Crystal record: Y6Mn14Fe9 (Fm-3m)

The starting structure is Materials Project mp-1193646.

VASP relaxed the atoms and the lattice in PBE, with PBE PAW potentials (Mn_pv, Fe_pv, Y_sv), a 520 eV cutoff, Gaussian smearing of 0.1 eV and 4×4×4 k-points along the computed cell's own vectors. The spins are collinear and spin–orbit coupling is left out, so no moment has an orbital part. An atom's moment is the part within a sphere round it, so the atoms' moments needn't add up to the cell's. In a test, such moments on V to Ni lay typically 0.2 to 0.4 μB from measured ordered moments.

Computing times, on virtual CPUs of a shared Intel Xeon server
Method | k-points | Work | Runs | Total CPU time
PBE (VASP) | 4×4×4 | 1 cell of 29 atoms, relaxed | 3 | 29 h
A total includes any relaxation, mostly from another method's geometry, and further runs for band edges, spin states, other properties or references, whose cells and meshes can differ.

The PBE formation energy is against the pure elements, each relaxed by the same method, and has no fitted corrections. In a test on known compounds, such values lay typically 0.05 eV per atom from measured enthalpies, and over 0.18 in one case of ten.

The crystal is cubic (Fm-3m). Its 29-atom cell in POSCAR format:
Y6Mn14Fe9
1.0
0 5.9532 5.9532
5.9532 0 5.9532
5.9532 5.9532 0
Mn Fe Y
14 9 6
Direct
0 0 0.5
0.5 0 0.5
0 0.5 0.5
0.5 0.5 0
0 0.5 0
0.5 0 0
0.8781 0.8781 0.3658
0.8781 0.3658 0.8781
0.3658 0.8781 0.8781
0.8781 0.8781 0.8781
0.1219 0.1219 0.6342
0.1219 0.6342 0.1219
0.6342 0.1219 0.1219
0.1219 0.1219 0.1219
0 0 0
0.6797 0.6797 0.961
0.6797 0.961 0.6797
0.961 0.6797 0.6797
0.6797 0.6797 0.6797
0.3203 0.3203 0.039
0.3203 0.039 0.3203
0.039 0.3203 0.3203
0.3203 0.3203 0.3203
0.7051 0.7051 0.2949
0.2949 0.7051 0.2949
0.7051 0.2949 0.2949
0.2949 0.2949 0.7051
0.7051 0.2949 0.7051
0.2949 0.7051 0.7051

Spin moments in μB, in the same order of atoms:
PBE: −2.09 −2.09 −2.09 −2.09 −2.09 −2.09 2.19 2.19 2.19 2.19 2.19 2.19 2.19 2.19 1.13 −0.66 −0.66 −0.66 −0.66 −0.66 −0.66 −0.66 −0.66 0.11 0.11 0.11 0.11 0.11 0.11

Property | Method and value
Net spin moment of the 29-atom cell | PBE gives 1.99 μB
Formation energy | PBE gives 0.021 eV/atom
Volume | PBE gives 14.55 Å³ per atom

In PBE the state given has antiparallel spins that don't cancel, and no gap or one of under 0.1 eV. Its spins started with sizes of 4 μB on Mn and 3 μB on Fe. The crystal was relaxed from a start with parallel spins. No other order was tried, so the true one is left open. The relaxation kept the symmetry of the atoms and their starting spins. Any distortions of under 0.02 Å were then averaged out.

As the formation energy is positive, the crystal is unstable against its elements in this method.